Relaxed structures: HgO

In HgO, one Hg atom in 12 was replaced by Cu, Zn or Cd. All runs used one cell of 24 atoms, in which the atoms and the lattice relaxed.

Cu substituting for Hg in HgO (P3221), 1 in 12, spin-polarized, relaxed in HSE06+D3 (VASP):
24
Lattice="3.674 -6.2511 0.0856 3.674 6.2511 -0.0856 0 -0.1196 8.7706" pbc="T T T"
Hg 5.07 2.402 0.111
O 3.854 -3.136 1.362
O 2.153 -0.02 1.462
O 5.867 -0.02 1.462
O 3.854 3.096 1.562
Hg 5.07 -2.442 2.812
Hg 3.346 0.697 2.942
Hg 4.95 3.949 3.044
Hg 3.381 -5.641 3.088
O 6.221 -1.816 4.36
O 4.586 1.374 4.411
O 0.945 1.181 4.481
O 2.29 -1.52 4.716
Hg 2.48 2.923 5.647
Cu 1.242 -0.08 5.847
Hg 4.67 -0.08 5.847
Hg 2.48 -3.082 6.048
O 2.29 1.36 6.978
O 0.945 -1.34 7.213
O 4.586 -1.533 7.283
O 6.221 1.656 7.335
Hg 3.381 5.481 8.606
Hg 4.95 -4.108 8.65
Hg 3.346 -0.856 8.752

Cu substituting for Hg in HgO (P3221), 1 in 12, spin-polarized, relaxed in rVV10 (our DFT code):
24
Lattice="3.643 -6.2042 0.0836 3.643 6.2042 -0.0836 0 -0.116 8.7658" pbc="T T T"
Hg 4.987 2.332 0.011
O 3.727 -3.126 1.462
O 2.017 -0.019 1.461
O 5.713 -0.019 1.461
O 3.727 3.087 1.46
Hg 4.987 -2.37 2.911
Hg 3.264 0.761 2.937
Hg 4.914 3.965 2.945
Hg 3.291 -5.522 3.098
O 6.249 -1.697 4.409
O 4.567 1.46 4.404
O 0.9 1.29 4.545
O 2.355 -1.439 4.639
Cu 1.203 -0.077 5.844
Hg 4.669 -0.077 5.844
Hg 2.66 2.956 5.761
Hg 2.66 -3.111 5.927
O 2.355 1.284 7.048
O 0.9 -1.444 7.143
O 4.567 -1.615 7.283
O 6.249 1.543 7.279
Hg 3.291 5.367 8.59
Hg 4.914 -4.119 8.743
Hg 3.264 -0.915 8.751

Cu substituting for Hg in HgO (P3221), 1 in 12, spin-polarized, relaxed in r2SCAN+D3(BJ) (our DFT code):
24
Lattice="3.5806 -6.1015 0.0914 3.5806 6.1015 -0.0914 0 -0.1267 8.6431" pbc="T T T"
Hg 4.913 2.311 0.011
O 3.685 -3.072 1.436
O 2.008 -0.021 1.441
O 5.638 -0.021 1.441
O 3.685 3.03 1.445
Hg 4.913 -2.353 2.87
Hg 3.223 0.718 2.897
Hg 4.831 3.874 2.911
Hg 3.251 -5.457 3.058
O 4.484 1.401 4.343
O 6.136 -1.703 4.352
O 0.893 1.238 4.461
O 2.292 -1.443 4.584
Hg 2.558 2.887 5.659
Cu 1.189 -0.084 5.762
Hg 4.567 -0.084 5.762
Hg 2.558 -3.056 5.865
O 2.292 1.274 6.94
O 0.893 -1.407 7.064
O 4.484 -1.57 7.181
O 6.136 1.534 7.172
Hg 3.251 5.288 8.466
Hg 4.831 -4.043 8.613
Hg 3.223 -0.887 8.627

Zn substituting for Hg in HgO (P3221), 1 in 12, relaxed in HSE06+D3 (VASP):
24
Lattice="3.7223 -6.1332 0.1332 3.7223 6.1332 -0.1332 0 -0.1858 8.7614" pbc="T T T"
Hg 5.184 2.386 0.064
O 3.96 -3.101 1.39
O 2.174 -0.031 1.46
O 5.902 -0.031 1.46
O 3.96 3.04 1.531
Hg 5.184 -2.448 2.856
Hg 3.391 0.677 2.921
Hg 3.327 -5.514 3.15
Hg 1.345 -2.25 3.144
O 6.35 -1.805 4.381
O 4.617 1.335 4.4
O 4.433 -4.904 4.71
O 2.421 -1.489 4.708
Hg 2.636 2.847 5.672
Zn 1.199 -0.124 5.841
Hg 4.732 -0.124 5.841
Hg 2.636 -3.094 6.01
O 2.421 1.242 6.974
O 4.433 4.656 6.972
O 4.617 -1.583 7.282
O 6.35 1.558 7.301
Hg 1.345 2.002 8.538
Hg 3.327 5.266 8.532
Hg 3.391 -0.924 8.761

Zn substituting for Hg in HgO (P3221), 1 in 12, relaxed in rVV10 (our DFT code):
24
Lattice="3.685 -6.1519 0.1246 3.685 6.1519 -0.1246 0 -0.1738 8.7708" pbc="T T T"
Hg 5.077 2.334 0.005
O 3.818 -3.129 1.458
O 2.032 -0.029 1.462
O 5.744 -0.029 1.462
O 3.818 3.071 1.465
Hg 5.077 -2.392 2.919
Hg 3.293 0.745 2.925
Hg 3.267 -5.478 3.138
Hg 1.323 -2.22 3.075
O 6.329 -1.706 4.415
O 4.59 1.427 4.4
O 4.439 -4.86 4.716
O 2.473 -1.445 4.653
Zn 1.218 -0.116 5.847
Hg 4.727 -0.116 5.847
Hg 2.75 2.906 5.752
Hg 2.75 -3.138 5.942
O 2.473 1.213 7.041
O 4.439 4.628 6.978
O 4.59 -1.658 7.295
O 6.329 1.474 7.279
Hg 1.323 1.988 8.619
Hg 3.267 5.246 8.557
Hg 3.293 -0.977 8.769

Zn substituting for Hg in HgO (P3221), 1 in 12, relaxed in r2SCAN+D3(BJ) (our DFT code):
24
Lattice="3.6197 -6.0408 0.1419 3.6197 6.0408 -0.1419 0 -0.1977 8.6538" pbc="T T T"
Hg 5.001 2.309 0
O 3.772 -3.067 1.437
O 2.013 -0.033 1.442
O 5.656 -0.033 1.442
O 3.772 3.001 1.447
Hg 5.001 -2.375 2.885
Hg 3.245 0.696 2.888
Hg 3.217 -5.406 3.111
Hg 1.307 -2.212 3.054
O 4.509 1.355 4.339
O 6.221 -1.719 4.364
O 2.41 -1.453 4.61
O 4.361 -4.808 4.657
Hg 2.651 2.824 5.649
Zn 1.192 -0.132 5.769
Hg 4.624 -0.132 5.769
Hg 2.651 -3.088 5.889
O 2.41 1.19 6.928
O 4.361 4.545 6.882
O 4.509 -1.619 7.2
O 6.221 1.455 7.175
Hg 3.217 5.142 8.427
Hg 1.307 1.949 8.484
Hg 3.245 -0.959 8.65

Cd substituting for Hg in HgO (P3221), 1 in 12, relaxed in HSE06+D3 (VASP):
24
Lattice="3.686 -6.1945 0.1731 3.686 6.1945 -0.1731 0 -0.2415 8.802" pbc="T T T"
O 3.961 2.998 1.389
O 3.961 -3.078 1.545
O 2.067 -0.04 1.467
O 5.76 -0.04 1.467
Hg 3.275 0.663 2.938
Hg 5.187 -2.42 3.021
Hg 3.263 -5.488 3.111
Hg 1.39 -2.392 3.056
O 4.496 1.3 4.431
O 2.713 4.415 4.355
O 4.422 -4.798 4.6
O 2.449 -1.651 4.633
Hg 2.695 2.917 5.783
Cd 0.985 -0.161 5.868
Hg 4.58 -0.161 5.868
Hg 2.695 -3.239 5.953
O 2.449 1.329 7.103
O 4.422 4.476 7.136
O 4.496 -1.622 7.305
O 2.713 -4.737 7.382
Hg 3.263 5.166 8.625
Hg 1.39 2.07 8.68
Hg 5.187 2.098 8.715
Hg 3.275 -0.985 8.798

Cd substituting for Hg in HgO (P3221), 1 in 12, relaxed in rVV10 (our DFT code):
24
Lattice="3.6569 -6.2142 0.1573 3.6569 6.2142 -0.1573 0 -0.2186 8.8365" pbc="T T T"
O 3.84 3.006 1.368
O 1.948 -0.036 1.473
O 5.618 -0.036 1.473
O 3.84 -3.078 1.578
Hg 1.364 -2.359 3.019
Hg 3.199 0.729 2.951
Hg 3.206 -5.454 3.097
Hg 5.106 -2.349 3.056
O 4.493 1.385 4.445
O 2.741 4.523 4.404
O 4.453 -4.763 4.582
O 2.496 -1.595 4.602
Hg 2.755 2.947 5.839
Hg 2.755 -3.238 5.943
Cd 0.989 -0.146 5.891
Hg 4.589 -0.146 5.891
O 2.496 1.303 7.18
O 4.453 4.472 7.2
O 4.493 -1.677 7.337
O 2.741 -4.814 7.378
Hg 5.106 2.058 8.726
Hg 3.206 5.162 8.685
Hg 3.199 -1.02 8.831
Hg 1.364 2.068 8.763

Cd substituting for Hg in HgO (P3221), 1 in 12, relaxed in r2SCAN+D3(BJ) (our DFT code):
24
Lattice="3.594 -6.0866 0.1847 3.594 6.0866 -0.1847 0 -0.2559 8.7229" pbc="T T T"
O 3.812 2.921 1.317
O 1.926 -0.043 1.454
O 5.536 -0.043 1.454
O 3.812 -3.007 1.591
Hg 3.147 0.673 2.915
Hg 1.352 -2.355 2.986
Hg 3.163 -5.365 3.078
Hg 5.049 -2.323 3.051
O 4.403 1.307 4.386
O 2.71 4.393 4.355
O 4.378 -4.694 4.535
O 2.423 -1.602 4.555
Cd 0.92 -0.171 5.815
Hg 4.469 -0.171 5.815
Hg 2.671 2.856 5.758
Hg 2.671 -3.197 5.873
O 2.423 1.26 7.076
O 4.378 4.353 7.095
O 4.403 -1.648 7.245
O 2.71 -4.735 7.275
Hg 1.352 2.013 8.645
Hg 5.049 1.982 8.579
Hg 3.163 5.024 8.552
Hg 3.147 -1.015 8.715
